Hexagonal Y3LuHf8Zr4 from first principles

Y3LuHf8Zr4 was derived from LuHf2Zr (P-6m2; itself made from HfZr by substitution) by replacing 75% of the Lu by Y in an ordered pattern.

Method
PBEsol: plane-wave DFT (VASP), gave the structure
MACE-MPA-0: machine-learned potential, relaxed for itself

Computing times, on virtual CPUs of a shared server
Method | k-points | One run
PBEsol (VASP) | 6×6×3 | 2 min on 8 CPUs
MACE-MPA-0 | n/a | under 1 s on 1 CPU
One run is the wall time to compute the 16-atom cell from scratch, at fixed geometry with those k-points, plus any analysis of its bands, orbitals and charges, which differs between methods.

The density of states is a broadened average over interpolated bands, and can be 20% or more from the value at the Fermi level itself.

Structure
Hexagonal, P-6m2 (No. 187), with a = 6.475 Å, c = 10.296 Å
Zr 3j (0.0005, 0.5003, 0), 1a (0, 0, 0)
Y 3k (0.5002, 0.0004, 1/2)
Lu 1b (0, 0, 1/2)
Hf 2i (2/3, 1/3, 0.2382), 6n (0.1657, 0.3315, 0.2398)

Stability
At 0 K, MACE-MPA-0 finds a vibration that is very soft or unstable. In PBEsol it is unstable against its elements.

Properties
Method | Formation energy (eV/atom) | Volume per atom (Å³) | Bulk modulus (GPa) | Density of states within 0.4 eV of E_F (states/eV per atom)
PBEsol | 0.068 | 23.36 | n/a | 0.96
MACE-MPA-0 | 0.081 | 24.53 | 80 | n/a

It has no band gap in PBEsol.